Relaxed structures: Li2BF5

In Li2BF5, a fraction x of the Li atoms was replaced by Na. Every composition used one cell of 16 atoms with 4 of these sites, and the atoms and the lattice relaxed.

Li2BF5 (I41/amd), relaxed in r2SCAN (our DFT code):
{"group": "I4_1/amd", "origin": 2, "cell": {"a": 5.171, "c": 11.84}, "sites": [["B", "4a", 0, 0.25, 0.875], ["F", "4b", 0, 0.25, 0.375], ["F", "16h", 0, 0.0275, 0.8079], ["Li", "8d", 0, 0, 0.5]]}

Li2BF5 (I41/amd), relaxed in PBEsol (our DFT code):
{"group": "I4_1/amd", "origin": 2, "cell": {"a": 5.225, "c": 11.84}, "sites": [["B", "4a", 0, 0.25, 0.875], ["F", "4b", 0, 0.25, 0.375], ["F", "16h", 0, 0.0289, 0.8077], ["Li", "8d", 0, 0, 0.5]]}

Li2BF5 (I41/amd), relaxed in vdW-DF-cx (SIESTA):
{"group": "I4_1/amd", "origin": 2, "cell": {"a": 5.314, "c": 11.841}, "sites": [["B", "4a", 0, 0.25, 0.875], ["F", "4b", 0, 0.25, 0.375], ["F", "16h", 0, 0.0299, 0.807], ["Li", "8d", 0, 0, 0.5]]}

NaLi3B2F10 (C2/m), relaxed in PBEsol (our DFT code) (doubtful: two programs disagree under PBEsol):
{"group": "C2/m", "cell": {"a": 12.862, "b": 5.353, "c": 5.567, "beta": 113.57}, "sites": [["B", "4i", 0.1249, 0.5, 0.8609], ["F", "4i", 0.135, 0, 0.4189], ["F", "4i", 0.1801, 0.5, 0.1349], ["F", "4i", 0.2024, 0.5, 0.7407], ["F", "8j", 0.0567, 0.285, 0.7813], ["Li", "2c", 0, 0, 0.5], ["Li", "4f", 0.25, 0.25, 0.5], ["Na", "2a", 0, 0, 0]]}

NaLi3B2F10 (C2/m), relaxed in vdW-DF-cx (SIESTA):
{"group": "C2/m", "cell": {"a": 12.846, "b": 5.413, "c": 5.605, "beta": 114.0}, "sites": [["B", "4i", 0.1269, 0, 0.3783], ["F", "4i", 0.1347, 0.5, 0.9198], ["F", "4i", 0.1685, 0, 0.6564], ["F", "4i", 0.2165, 0, 0.2917], ["F", "8j", 0.0592, 0.215, 0.2817], ["Li", "2b", 0, 0.5, 0], ["Li", "4e", 0.25, 0.25, 0], ["Na", "2d", 0, 0.5, 0.5]]}

NaLiBF5 (C2/c), relaxed in PBEsol (our DFT code) (doubtful: two programs disagree under PBEsol):
{"group": "C2/c", "cell": {"a": 8.078, "b": 7.88, "c": 6.877, "beta": 121.11}, "sites": [["B", "4e", 0, 0.3716, 0.75], ["F", "4e", 0, 0.0875, 0.25], ["F", "8f", 0.0087, 0.2678, 0.5888], ["F", "8f", 0.1656, 0.4748, 0.8554], ["Li", "4a", 0, 0, 0], ["Na", "4d", 0.25, 0.25, 0.5]]}

NaLiBF5 (C2/c), relaxed in vdW-DF-cx (SIESTA):
{"group": "C2/c", "cell": {"a": 7.99, "b": 7.997, "c": 6.924, "beta": 121.35}, "sites": [["B", "4e", 0, 0.3754, 0.75], ["F", "4e", 0, 0.0888, 0.25], ["F", "8f", 0.0041, 0.2722, 0.92], ["F", "8f", 0.1697, 0.4791, 0.8433], ["Li", "4a", 0, 0, 0], ["Na", "4d", 0.25, 0.25, 0.5]]}

Na3LiB2F10 (C2/m), unstable to distortion according to a learned potential, relaxed in PBEsol (our DFT code) (doubtful: two programs disagree under PBEsol):
{"group": "C2/m", "cell": {"a": 13.189, "b": 5.877, "c": 5.682, "beta": 112.05}, "sites": [["B", "4i", 0.1256, 0.5, 0.8817], ["F", "4i", 0.1147, 0, 0.4014], ["F", "4i", 0.1796, 0.5, 0.1484], ["F", "4i", 0.2038, 0.5, 0.7666], ["F", "8j", 0.0614, 0.303, 0.8073], ["Li", "2c", 0, 0, 0.5], ["Na", "2a", 0, 0, 0], ["Na", "4f", 0.25, 0.25, 0.5]]}

Na3LiB2F10 (C2/m), unstable to distortion according to a learned potential, relaxed in vdW-DF-cx (SIESTA):
{"group": "C2/m", "cell": {"a": 13.251, "b": 5.901, "c": 5.726, "beta": 112.42}, "sites": [["B", "4i", 0.126, 0.5, 0.8823], ["F", "4i", 0.1159, 0, 0.4003], ["F", "4i", 0.1745, 0.5, 0.152], ["F", "4i", 0.2094, 0.5, 0.7815], ["F", "8j", 0.0616, 0.3012, 0.7998], ["Li", "2c", 0, 0, 0.5], ["Na", "2a", 0, 0, 0], ["Na", "4f", 0.25, 0.25, 0.5]]}

Na2BF5 (I41/amd), relaxed in PBEsol (our DFT code):
{"group": "I4_1/amd", "origin": 2, "cell": {"a": 5.837, "c": 12.829}, "sites": [["B", "4a", 0, 0.25, 0.875], ["F", "4b", 0, 0.25, 0.375], ["F", "16h", 0, 0.0519, 0.8123], ["Na", "8d", 0, 0, 0.5]]}

Na2BF5 (I41/amd), relaxed in vdW-DF-cx (SIESTA):
{"group": "I4_1/amd", "origin": 2, "cell": {"a": 5.904, "c": 12.798}, "sites": [["B", "4a", 0, 0.25, 0.875], ["F", "4b", 0, 0.25, 0.375], ["F", "16h", 0, 0.0517, 0.8113], ["Na", "8d", 0, 0, 0.5]]}
